Relaxed structures: Pb2Te3

In Pb2Te3, every Te atom was replaced by S or Se. Each began in the structure of Pb2Te3, and the atoms and the lattice relaxed within its symmetry.

Pb2S3 (C2/c), relaxed in PBEsol (VASP):
{"group": "C2/c", "cell": {"a": 9.235, "b": 6.721, "c": 8.361, "beta": 109.19}, "sites": [["Pb", "8f", 0.1385, 0.1909, 0.1286], ["S", "4e", 0, 0.114, 0.75], ["S", "8f", 0.1702, 0.3636, 0.455]]}

Pb2Se3 (C2/c), relaxed in PBEsol (VASP):
{"group": "C2/c", "cell": {"a": 9.925, "b": 6.457, "c": 8.984, "beta": 110.28}, "sites": [["Pb", "8f", 0.1288, 0.1969, 0.1246], ["Se", "4e", 0, 0.1529, 0.75], ["Se", "8f", 0.1671, 0.3875, 0.4401]]}

Pb2Se3 (C2/c), held on the lattice of Pb2Te3, relaxed in PBEsol (VASP):
{"group": "C2/c", "cell": {"a": 10.902, "b": 6.681, "c": 9.575, "beta": 108.68}, "sites": [["Pb", "8f", 0.1093, 0.187, 0.1268], ["Se", "4e", 0, 0.1276, 0.75], ["Se", "8f", 0.1812, 0.3804, 0.4301]]}
